Computed properties of CaMg2AsN (C2/m)

This crystal was derived from CaMg2N2 (P-3m1) by replacing 50% of the N by As in an ordered pattern.

How was it computed?
PBE: plane-wave DFT, gave the structure
HSE06+D4: hybrid DFT, at the PBE geometry
PET-MAD-S 1.6: machine-learned potential, relaxed for itself

Computing times, on virtual CPUs of a shared Intel Xeon (Granite Rapids) server
Method | k-points | One run
PBE | 7×7×7 | 94 s on 1 CPU
r2SCAN | 7×7×7 | 1.7 min on 4 CPUs
HSE06+D4 | 4×4×4 | 28 min on 2 CPUs
PET-MAD-S 1.6 | n/a | under 1 s on 1 CPU
One run is the wall time to compute the 10-atom cell from scratch, at fixed geometry with those k-points, plus any analysis of its bands, orbitals and charges, which differs between methods.

An atom moved by 1.2 Å as the cell relaxed, so its bonds may not be those that it was built with. The cell's proportions changed by 49% as it relaxed.

Where are the atoms?
The crystal is monoclinic (C2/m). Its primitive cell in POSCAR format:
CaMg2AsN
1.0
2.0776 3.5985 0
5.5952 -3.2304 1.1332
-4.7737 0.3571 -8.8334
As N Mg Ca
2 2 4 2
Direct
0.3694 0.6059 0.7388
0.6306 0.3941 0.2612
0.9368 0.1971 0.8737
0.0632 0.8029 0.1263
0.0714 0.5031 0.1429
0.5425 0.857 0.0849
0.4575 0.143 0.9151
0.9286 0.4969 0.8571
0.8175 0.794 0.635
0.1825 0.206 0.365

What does the calculation predict?
Property | Method and value
Band gap (eV) | PBE gives 0.65, HSE06+D4 gives 1.24
Formation energy (eV/atom) | PBE gives −0.735, PET-MAD-S 1.6 gives −0.925
Volume per atom (Å³) | PBE gives 21.68, PET-MAD-S 1.6 gives 21.34
Bulk modulus (GPa) | PBE gives 47, PET-MAD-S 1.6 gives 53
Harmonic-mean electron mass (m_e) | PBE gives 0.171
Harmonic-mean hole mass (m_e) | PBE gives 0.32

In PBE the gap is direct in this ordered cell; the valence edge is mainly As p.

What is known of its stability?
At 0 K, PBE finds no imaginary vibration at the zone centre.